Relaxed structures: Pt4GeSi

In Pt4GeSi, every Pt atom was replaced by Ni, Pd or Ir. Each began in the structure of Pt4GeSi, and the atoms and the lattice relaxed within its symmetry.

Pt4GeSi (C2/m), relaxed in optB86b-vdW (VASP):
{"group": "C2/m", "cell": {"a": 7.334, "b": 3.962, "c": 7.335, "beta": 114.21}, "sites": [["Ge", "2d", 0, 0.5, 0.5], ["Pt", "4i", 0.1248, 0.5, 0.8826], ["Pt", "4i", 0.1254, 0, 0.366], ["Si", "2a", 0, 0, 0]]}

Ni4GeSi (R-3m), relaxed in PBEsol (Quantum ESPRESSO) (doubtful: the cell's symmetry or starting geometry may have kept it from a lower structure):
{"group": "R-3m", "cell": {"a": 3.759, "c": 18.452}, "sites": [["Ge", "3b", 0, 0, 0.5], ["Ni", "6c", 0, 0, 0.1222], ["Ni", "6c", 0, 0, 0.3726], ["Si", "3a", 0, 0, 0]]}

Pd4GeSi (C2/m), relaxed in PBEsol (Quantum ESPRESSO):
{"group": "C2/m", "cell": {"a": 6.922, "b": 4.088, "c": 6.949, "beta": 107.78}, "sites": [["Ge", "2d", 0, 0.5, 0.5], ["Pd", "4i", 0.121, 0, 0.3666], ["Pd", "4i", 0.1279, 0.5, 0.882], ["Si", "2a", 0, 0, 0]]}

Pd4GeSi (C2/m), relaxed in optB86b-vdW (VASP):
{"group": "C2/m", "cell": {"a": 6.96, "b": 4.122, "c": 6.995, "beta": 107.6}, "sites": [["Ge", "2d", 0, 0.5, 0.5], ["Pd", "4i", 0.1206, 0, 0.3663], ["Pd", "4i", 0.128, 0.5, 0.8822], ["Si", "2a", 0, 0, 0]]}

Pd4GeSi (C2/m), relaxed in PBE (CP2K):
{"group": "C2/m", "cell": {"a": 7.038, "b": 4.164, "c": 7.078, "beta": 107.68}, "sites": [["Ge", "2d", 0, 0.5, 0.5], ["Pd", "4i", 0.1199, 0, 0.3646], ["Pd", "4i", 0.1286, 0.5, 0.8835], ["Si", "2a", 0, 0, 0]]}

Ir4GeSi (started in R-3m), relaxed in optB86b-vdW (VASP):
{"group": "C2/m", "cell": {"a": 6.964, "b": 4.023, "c": 7.006, "beta": 109.39}, "sites": [["Ge", "2d", 0, 0.5, 0.5], ["Ir", "4i", 0.1221, 0, 0.3668], ["Ir", "4i", 0.1269, 0.5, 0.8808], ["Si", "2a", 0, 0, 0]]}

Ir4GeSi (R-3m), relaxed in r2SCAN (VASP):
{"group": "R-3m", "cell": {"a": 4.016, "c": 19.739}, "sites": [["Ge", "3b", 0, 0, 0.5], ["Ir", "6c", 0, 0, 0.1223], ["Ir", "6c", 0, 0, 0.3728], ["Si", "3a", 0, 0, 0]]}

Ir4GeSi (started in R-3m), relaxed in PBE (CP2K):
{"group": "C2/m", "cell": {"a": 6.985, "b": 4.038, "c": 7.035, "beta": 109.37}, "sites": [["Ge", "2d", 0, 0.5, 0.5], ["Ir", "4i", 0.1214, 0, 0.3649], ["Ir", "4i", 0.1273, 0.5, 0.8823], ["Si", "2a", 0, 0, 0]]}

Ni4GeSi (C2/m), held on the lattice of Pt4GeSi, relaxed in PBEsol (Quantum ESPRESSO):
{"group": "C2/m", "cell": {"a": 7.263, "b": 3.935, "c": 7.263, "beta": 114.04}, "sites": [["Ge", "2d", 0, 0.5, 0.5], ["Ni", "4i", 0.1234, 0, 0.3626], ["Ni", "4i", 0.1262, 0.5, 0.8856], ["Si", "2a", 0, 0, 0]]}

Ni4GeSi (C2/m), held on the lattice of Pt4GeSi, relaxed in optB86b-vdW (VASP):
{"group": "C2/m", "cell": {"a": 7.333, "b": 3.963, "c": 7.334, "beta": 114.21}, "sites": [["Ge", "2d", 0, 0.5, 0.5], ["Ni", "4i", 0.1234, 0, 0.3623], ["Ni", "4i", 0.1261, 0.5, 0.8859], ["Si", "2a", 0, 0, 0]]}

Ni4GeSi (C2/m), held on the lattice of Pt4GeSi, relaxed in PBE (CP2K):
{"group": "C2/m", "cell": {"a": 7.381, "b": 3.983, "c": 7.381, "beta": 114.24}, "sites": [["Ge", "2d", 0, 0.5, 0.5], ["Ni", "4i", 0.1233, 0, 0.3596], ["Ni", "4i", 0.1263, 0.5, 0.8883], ["Si", "2a", 0, 0, 0]]}
